Computed properties of TaMo3Ir2Co2 (Fmm2)

TaMo3Ir2Co2 was modelled from Mo2RhCo (Pmmm) by replacing 25% of the Mo by Ta in an ordered pattern, then replacing Rh by Ir.

We optimised the atoms and lattice with plane-wave r2SCAN in our DFT code, keeping the symmetry. For comparison we relaxed it with the hybrid HSE06 (our DFT code), PBEsol (our DFT code) and the machine-learned potential PET-OMat-S.

Computing times, on virtual CPUs of a shared AMD EPYC server
Method | k-points | One run
r2SCAN (our DFT code) | 8×8×8 | 1.7 min on 1 CPU
r2SCAN (VASP) | 8×8×8 | not given
PBEsol (our DFT code) | 8×8×8 | 72 s on 1 CPU
r2SCAN+rVV10 (our DFT code) | 8×8×8 | 84 s on 1 CPU
HSE06 (our DFT code) | 7×7×7 | 75 s on 6 CPUs
HSE12s (our DFT code) | 7×7×7 | 2.1 min on 6 CPUs
PET-OMat-S | n/a | under 1 s on 1 CPU
One run is the wall time to compute the 8-atom cell from scratch, at fixed geometry with those k-points, plus any analysis of its bands, orbitals and charges, which differs between methods.

The properties listed below are for a state with no moment on Co. HSE06 tends to make a metal's bands too wide and its moments too large, so a GGA is often nearer to measurement. The density of states is a broadened average over interpolated bands, and can be 20% or more from the value at the Fermi level itself. A review of the runs doubts the density of states from HSE06 (our DFT code) and HSE12s (our DFT code), as the k-mesh, or the interpolation on it, may be too coarse.

data_TaMo3Ir2Co2
_symmetry_space_group_name_H-M 'Fmm2'
_symmetry_Int_Tables_number 42
_cell_length_a 5.46
_cell_length_b 7.614
_cell_length_c 10.837
_cell_angle_alpha 90
_cell_angle_beta 90
_cell_angle_gamma 90
loop_
_atom_site_label
_atom_site_fract_x
_atom_site_fract_y
_atom_site_fract_z
Co1 0.25 0.25 0.0017
Ta1 0 0 0.8792
Mo1 0 0 0.3796
Mo2 0 0 0.6164
Mo3 0 0 0.126
Ir1 0.25 0.25 0.2478

Formation energy (eV/atom): r2SCAN gives −0.128, HSE06 gives −0.016, PBEsol gives −0.196, PET-OMat-S gives −0.188
Volume per atom (Å³): r2SCAN gives 14.08, HSE06 gives 13.91, PBEsol gives 13.88, PET-OMat-S gives 14.32
Bulk modulus (GPa): PET-OMat-S gives 256
Density of states at E_F (states/eV per atom): r2SCAN gives 0.69, HSE06 gives 0.53, PBEsol gives 0.75

It has no band gap in r2SCAN, and the states at the Fermi level are mainly Mo d and Co d. It has none in HSE06 or HSE12s either.

At 0 K, PET-OMat-S finds no imaginary vibration in a supercell of 64 atoms.